Relaxed structures: Y6Al2N

One point defect at a time was put into Y6Al2N: N vacancy; Al vacancy; H interstitial. The perfect cell has 36 atoms. Its lattice was held, and the atoms relaxed.

Y6Al2N (Fm-3m), relaxed in r2SCAN+D3(BJ):
{"group": "Fm-3m", "cell": {"a": 9.55}, "sites": [["Al", "8c", 0.25, 0.25, 0.25], ["N", "4a", 0, 0, 0], ["Y", "24e", 0, 0, 0.2452]]}

A neutral N vacancy in Y6Al2N (Fm-3m), 36-atom cell, relaxed in r2SCAN:
{"group": "Pm-3m", "cell": {"a": 9.604}, "sites": [["Al", "8g", 0.2503, 0.2503, 0.2503], ["N", "3c", 0, 0.5, 0.5], ["Y", "6e", 0, 0, 0.2471], ["Y", "6f", 0.2452, 0.5, 0.5], ["Y", "12h", 0, 0.2539, 0.5]]}

A neutral N vacancy in Y6Al2N (Fm-3m), 36-atom cell, relaxed in PBEsol:
{"group": "Pm-3m", "cell": {"a": 9.491}, "sites": [["Al", "8g", 0.2501, 0.2501, 0.2501], ["N", "3c", 0, 0.5, 0.5], ["Y", "6e", 0, 0, 0.2468], ["Y", "6f", 0.2455, 0.5, 0.5], ["Y", "12h", 0, 0.2538, 0.5]]}

A neutral N vacancy in Y6Al2N (Fm-3m), 36-atom cell, relaxed in r2SCAN+D3(BJ):
{"group": "Pm-3m", "cell": {"a": 9.55}, "sites": [["Al", "8g", 0.2503, 0.2503, 0.2503], ["N", "3c", 0, 0.5, 0.5], ["Y", "6e", 0, 0, 0.2469], ["Y", "6f", 0.2456, 0.5, 0.5], ["Y", "12h", 0, 0.2534, 0.5]]}

A neutral Al vacancy in Y6Al2N (Fm-3m), 36-atom cell, relaxed in r2SCAN:
{"group": "P-43m", "cell": {"a": 9.604}, "sites": [["Al", "1a", 0, 0, 0], ["Al", "3c", 0, 0.5, 0.5], ["Al", "3d", 0, 0, 0.5], ["N", "4e", 0.2495, 0.2495, 0.2495], ["Y", "12i", 0.0036, 0.2511, 0.2511], ["Y", "12i", 0.2453, 0.2453, 0.4936]]}

A neutral Al vacancy in Y6Al2N (Fm-3m), 36-atom cell, relaxed in PBEsol:
{"group": "P-43m", "cell": {"a": 9.491}, "sites": [["Al", "1a", 0, 0, 0], ["Al", "3c", 0, 0.5, 0.5], ["Al", "3d", 0, 0, 0.5], ["N", "4e", 0.2494, 0.2494, 0.2494], ["Y", "12i", 0.0032, 0.2507, 0.2507], ["Y", "12i", 0.2459, 0.2459, 0.494]]}

A neutral Al vacancy in Y6Al2N (Fm-3m), 36-atom cell, relaxed in r2SCAN+D3(BJ):
{"group": "P-43m", "cell": {"a": 9.55}, "sites": [["Al", "1a", 0, 0, 0], ["Al", "3c", 0, 0.5, 0.5], ["Al", "3d", 0, 0, 0.5], ["N", "4e", 0.2493, 0.2493, 0.2493], ["Y", "12i", 0.0031, 0.2513, 0.2513], ["Y", "12i", 0.2456, 0.2456, 0.494]]}

A neutral H interstitial in Y6Al2N (Fm-3m), 36-atom cell, relaxed in r2SCAN:
{"group": "Pm-3m", "cell": {"a": 9.604}, "sites": [["Al", "8g", 0.2504, 0.2504, 0.2504], ["H", "1b", 0.5, 0.5, 0.5], ["N", "1a", 0, 0, 0], ["N", "3c", 0, 0.5, 0.5], ["Y", "6e", 0, 0, 0.2447], ["Y", "6f", 0.2453, 0.5, 0.5], ["Y", "12h", 0, 0.2558, 0.5]]}

A neutral H interstitial in Y6Al2N (Fm-3m), 36-atom cell, relaxed in PBEsol:
{"group": "Pm-3m", "cell": {"a": 9.491}, "sites": [["Al", "8g", 0.2504, 0.2504, 0.2504], ["H", "1b", 0.5, 0.5, 0.5], ["N", "1a", 0, 0, 0], ["N", "3c", 0, 0.5, 0.5], ["Y", "6e", 0, 0, 0.2451], ["Y", "6f", 0.2454, 0.5, 0.5], ["Y", "12h", 0, 0.2554, 0.5]]}

A neutral H interstitial in Y6Al2N (Fm-3m), 36-atom cell, relaxed in r2SCAN+D3(BJ):
{"group": "Pm-3m", "cell": {"a": 9.55}, "sites": [["Al", "8g", 0.2504, 0.2504, 0.2504], ["H", "1b", 0.5, 0.5, 0.5], ["N", "1a", 0, 0, 0], ["N", "3c", 0, 0.5, 0.5], ["Y", "6e", 0, 0, 0.2451], ["Y", "6f", 0.2455, 0.5, 0.5], ["Y", "12h", 0, 0.2554, 0.5]]}
